Triclinic TaVMoO8 from first principles

This crystal was built from TaVMoO8 (Cm; itself made from V2MoO8 by substitution) by rearranging the Mo and Ta atoms into a pattern of space group P1.

r2SCAN: meta-GGA DFT (our DFT code), gave the structure
PBE0: hybrid DFT (VASP), at the r2SCAN geometry

Computing times, on virtual CPUs of a shared Intel Xeon (Granite Rapids) server
Method | k-points | One run
r2SCAN (our DFT code) | 4×4×2 | 2.5 min on 2 CPUs
r2SCAN (VASP) | 4×4×2 | not given
r2SCAN+rVV10 (our DFT code) | 4×4×2 | 1.9 min on 2 CPUs
PBE0 (VASP) | 2×2×1 | not given
One run is the wall time to compute the 22-atom cell from scratch, at fixed geometry with those k-points, plus any analysis of its bands, orbitals and charges, which differs between methods.

The PBE0 k-mesh misses a band edge, which was reached by a step of 0.10 eV along the r2SCAN bands. A review of the runs doubts the band gap and harmonic-mean electron mass from r2SCAN (our DFT code) and PBE0 (VASP), as the cell's symmetry or starting geometry may have kept it from a lower structure.

The crystal is triclinic (P1). Its primitive cell in POSCAR format:
TaVMoO8
1.0
3.9622 -3.7369 0.0112
-3.9611 -3.7357 -0.0089
-0.096 1.8712 -9.9857
O V Mo Ta
16 2 2 2
Direct
0.6599 0.6684 0.6329
0.141 0.1636 0.6308
0.8654 0.8704 0.4673
0.3626 0.3678 0.4673
0.1535 0.6934 0.6772
0.6572 0.1721 0.6706
0.3513 0.8642 0.4377
0.8458 0.3672 0.4242
0.4614 0.4619 0.8586
0.9526 0.9792 0.8552
0.558 0.5738 0.2516
0.0692 0.0524 0.2561
0.2621 0.7549 0.0469
0.762 0.2763 0.0602
0.7604 0.756 0.0561
0.2807 0.2626 0.0605
0.1449 0.0595 0.4247
0.644 0.5686 0.4151
0.4832 0.5387 0.0435
0.8788 0.9578 0.6785
0.9847 0.0492 0.0629
0.3731 0.4637 0.6693

At 0 K, the machine-learned potential PET-OMat-S finds no imaginary vibration at the zone centre. In r2SCAN another ordering, of space group P1, lies 3 meV/atom lower.

Property | Method and value
Band gap (eV) | r2SCAN gives 1.47, PBE0 gives 3.19
Formation energy (eV/atom) | r2SCAN gives −2.487
Volume per atom (Å³) | r2SCAN gives 13.44
Harmonic-mean electron mass (m_e) | r2SCAN gives 0.804

In r2SCAN the gap is direct in this ordered cell; the valence edge is mainly O p; the conduction edge is mainly Mo d and Ta d.